Computed properties of ZrZnCuIn (F-43m)

This crystal was modelled from ZrIrCuIn (F-43m) by replacing Ir by Zn.

We optimised the atoms and lattice with plane-wave r2SCAN in our DFT code, keeping the symmetry. For comparison we relaxed it with the hybrid HSE06 (our DFT code) and PBEsol (our DFT code).

Computing times, on virtual CPUs of a shared AMD EPYC server
Method | k-points | One run
r2SCAN (our DFT code) | 10×10×10 | 33 s on 1 CPU
PBEsol (our DFT code) | 10×10×10 | 24 s on 1 CPU
rSCAN (GPAW) | 10×10×10 | not given
HSE06 (our DFT code) | 8×8×8 | 45 s on 4 CPUs
HSE03 (our DFT code) | 8×8×8 | 46 s on 4 CPUs
One run is the wall time to compute the 4-atom cell from scratch, at fixed geometry with those k-points, plus any analysis of its bands, orbitals and charges, which differs between methods.

The plasma energy is the unscreened one, from the bands' slopes on the Fermi surface, which was sampled on a fine grid of its own, and not on the k-mesh. It is not the plasmon's energy, which is shifted by transitions between bands. Among metals that have been measured, Drude fits to optical data mostly come within 10% of such values for simple and noble metals. They are up to about 40% lower for transition metals and their compounds, and lower still for strongly correlated ones. The resistivity is only the part that phonons cause in a perfect, ordered crystal, by the Boltzmann equation with harmonic phonons and no thermal expansion. In tests, half of 74 compounds measured 1.1 to 2 times r2SCAN's value, or 1.2 to 2.1 times PBEsol's, in part from their defects. A quarter measured more, carbides often several times as much, and a few about a third less than was computed. HSE06 tends to make a metal's bands too wide and its moments too large, so a GGA is often nearer to measurement.

The crystal is cubic, F-43m (No. 216), with a = 6.486 Å. Its sites are Cu 4d (1/4, 1/4, 3/4); Zr 4a (0, 0, 0); In 4b (0, 0, 1/2); Zn 4c (1/4, 1/4, 1/4).

Property | Method and value
Formation energy (eV/atom) | r2SCAN gives −0.180, HSE06 gives −0.174, PBEsol gives −0.170
Volume per atom (Å³) | r2SCAN gives 17.05, HSE06 gives 17.26, PBEsol gives 16.70
Resistivity from phonons at 300 K (mean over directions), in μΩ cm | r2SCAN gives 28.1, PBEsol gives 28.4
Drude plasma energy (mean over directions), in eV | r2SCAN gives 4.14, PBEsol gives 3.94

It has no band gap in r2SCAN. It has none in HSE06 or HSE03 either.

At 0 K, r2SCAN finds no imaginary vibration in a supercell of 256 atoms.